Monoclinic PdCo5Al6 from first principles

This crystal was derived from PdNi5Al6 (C2/m; itself made from NiAl by substitution) by replacing Ni by Co.

We optimised the atoms and lattice with plane-wave PBEsol in VASP, keeping the symmetry. For comparison we relaxed it with the machine-learned potential MACE-MPA-0.

Computing times, on virtual CPUs of a shared server
Method | k-points | One run
PBEsol (VASP) | 6×6×5 | 5.6 min on 4 CPUs
MACE-MPA-0 | n/a | under 1 s on 1 CPU
One run is the wall time to compute the 12-atom cell from scratch, at fixed geometry with those k-points, plus any analysis of its bands, orbitals and charges, which differs between methods.

The density of states is a broadened average over interpolated bands, and can be 20% or more from the value at the Fermi level itself. The spins were started parallel, and another order may lie lower.

The crystal is monoclinic (C2/m). Its primitive cell in fractional coordinates:
a, b, c = 4.969, 4.969, 6.411 Å; α, β, γ = 105.11°, 105.11°, 70.23°
Al 0.657 0.1715 0.657
Al 0.1715 0.657 0.657
Al 0 0.5 0
Al 0.8285 0.343 0.343
Al 0.5 0 0
Al 0.343 0.8285 0.343
Co 0.6679 0.6679 0.672
Co 0.1665 0.1665 0.6662
Co 0.8335 0.8335 0.3338
Co 0.5 0.5 0
Co 0.3321 0.3321 0.328
Pd 0 0 0

Property | PBEsol | MACE-MPA-0
Formation energy (eV/atom) | −0.635 | −0.615
Spin moment per atom (μB) | 0.08 | n/a
Volume per atom (Å³) | 11.77 | 12.08
Bulk modulus (GPa) | n/a | 182
Density of states within 0.4 eV of E_F (states/eV per atom) | 0.52 | n/a

It has no band gap in PBEsol, and the states at the Fermi level are mainly Co d. The force field EAM has no result, as it relaxes the parent to another structure.

At 0 K, MACE-MPA-0 finds no imaginary vibration in a supercell of 48 atoms.